Pb2FeH6 (Fm-3m)

The starting structure is that of Sr2FeH6 (Fm-3m), with Sr replaced by Pb.

We optimised the atoms and lattice with plane-wave PBE in VASP, keeping the symmetry. We then ran the hybrid HSE06 (VASP) on the result. For comparison we relaxed it with the machine-learned potential MACE-MPA-0.

Computing times, on virtual CPUs of a shared server
Method | k-points | One run
PBE (VASP) | 6×6×6 | not given
r2SCAN (GPAW) | 6×6×6 | 57 s on 2 CPUs
HSE06 (VASP) | 3×3×3 | not given
MACE-MPA-0 | n/a | under 1 s on 1 CPU
One run is the wall time to compute the 9-atom cell from scratch, at fixed geometry with those k-points, plus any analysis of its bands, orbitals and charges, which differs between methods.

A machine-learned potential finds that this structure, once disturbed, distorts and gains at least 38 meV per atom. The HSE06 k-mesh misses a band edge, which was reached by a step of 0.20 eV along the PBE bands. The properties listed below are for a state with no moment on Fe. Spin-orbit coupling is left out of the properties listed below, though the crystal holds Pb.

Property | PBE | HSE06 | MACE-MPA-0
Band gap (eV) | 0.84 | 1.98 | n/a
Formation energy (eV/atom) | 0.191 | n/a | 0.147
Volume per atom (Å³) | 11.28 | n/a | 10.94
Bulk modulus (GPa) | 53 | n/a | 59
Harmonic-mean electron mass (m_e) | 0.678 | n/a | n/a

In PBE the gap is direct; the valence edge is mainly Fe d; the conduction edge is mainly Fe d.

At 0 K, PBE finds no imaginary vibration at the zone centre, though MACE-MPA-0 finds it unstable, with imaginary vibration in a supercell of 72 atoms (down to 88i cm⁻¹). In PBE it is unstable against its elements.

The crystal is cubic (Fm-3m). Its primitive cell in extended XYZ format, in Å:
9
Lattice="0 3.703 3.703 3.703 0 3.703 3.703 3.703 0" pbc="T T T"
H 3.703 3.703 5.793
H 3.703 1.613 3.703
H 1.613 3.703 3.703
H 3.703 3.703 1.613
H 3.703 5.793 3.703
H 5.793 3.703 3.703
Fe 0 0 0
Pb 5.555 5.555 5.555
Pb 1.852 1.852 1.852